Relaxed structures: Cu5Al2

Films of Cu5Al2 were cut with (0001) or (10-11) faces. Each has the bulk's composition, and bare surfaces. Indices refer to the conventional cell of the ordered crystal (R-3m). On the cubic axes of the simpler crystal in which Al and Cu aren't told apart, (0001) is of the type {111} and (10-11) is of the type {955}. The in-plane lattice was held at the bulk's, and all atoms relaxed.

Cu5Al2 (R-3m), relaxed in PBEsol:
{"group": "R-3m", "cell": {"a": 2.654, "c": 42.672}, "sites": [["Al", "6c", 0, 0, 0.4283], ["Cu", "3a", 0, 0, 0], ["Cu", "6c", 0, 0, 0.1431], ["Cu", "6c", 0, 0, 0.2865]]}

The (0001) surface of Cu5Al2 (R-3m), 14.3 Å film, relaxed in r2SCAN:
7
Lattice="2.6588 0 0 -1.3294 2.3026 0 0 0 25.2518" pbc="T T F"
Cu 0 1.535 6.52
Al 1.329 0.768 8.553
Cu 0 0 10.616
Cu 0 1.535 12.626
Cu 1.329 0.768 14.635
Al 0 0 16.699
Cu 0 1.535 18.731

The (0001) surface of Cu5Al2 (R-3m), 14.3 Å film, relaxed in PBEsol:
7
Lattice="2.6543 0 0 -1.3271 2.2987 0 0 0 25.2518" pbc="T T F"
Cu 0 1.532 6.535
Al 1.327 0.766 8.566
Cu 0 0 10.627
Cu 0 1.532 12.626
Cu 1.327 0.766 14.625
Al 0 0 16.685
Cu 0 1.532 18.717
